Computed properties of Y4AlInN6 (Pmmm)

Y4AlInN6 was modelled from Sc2GaN3 (Immm; itself made from ScN by substitution) by replacing Ga by In, then replacing Sc by Y, then making a 1 + 1 superlattice of In and Al (001) planes ({110} on the underlying cubic axes).

Method
Structure relaxed by PBE in the program VASP. Also run on that structure: the hybrid PBE0@PBE (GPAW). Relaxed separately: the machine-learned potential SevenNet-l3i5.

Computing times, on virtual CPUs of a shared server
Method | k-points | One run
PBE (VASP) | 7×5×3 | not given
LAK (VASP) | 7×5×3 | not given
PBE0@PBE (GPAW) | 4×3×2 | 4.6 min on 4 CPUs
SevenNet-l3i5 | n/a | under 1 s on 1 CPU
One run is the wall time to compute the 12-atom cell from scratch, at fixed geometry with those k-points, plus any analysis of its bands, orbitals and charges, which differs between methods.

A machine-learned potential finds that this structure, once disturbed, distorts and gains at least 17 meV per atom.

Structure
{"space_group": "Pmmm (No. 47)", "abc_angstrom": [3.357, 4.857, 9.993], "angles": [90, 90, 90], "sites": [["N", "1e", 0, 0.5, 0], ["N", "1d", 0.5, 0, 0.5], ["N", "2s", 0.5, 0, 0.1484], ["N", "2r", 0, 0.5, 0.3314], ["Y", "2t", 0.5, 0.5, 0.1607], ["Y", "2q", 0, 0, 0.3302], ["Al", "1a", 0, 0, 0], ["In", "1h", 0.5, 0.5, 0.5]]}

Y has 6 N at 2.32 to 2.47 Å; Al has 6 N at 2.24 to 2.43 Å; In has 6 N at 2.38 to 2.43 Å.

Properties
Property | Method and value
Band gap (eV) | PBE gives 1.00, PBE0@PBE gives 2.82
Formation energy (eV/atom) | PBE gives −1.161, SevenNet-l3i5 gives −1.179
Volume per atom (Å³) | PBE gives 13.58, SevenNet-l3i5 gives 13.60
Bulk modulus (GPa) | SevenNet-l3i5 gives 159
Harmonic-mean hole mass (m_e) | PBE gives 0.42

In PBE the gap is direct in this ordered cell; the valence edge is mainly N p; the conduction edge is mainly Y d.

Stability
At 0 K, SevenNet-l3i5 finds it unstable, with imaginary vibration at the zone centre (down to 303i cm⁻¹).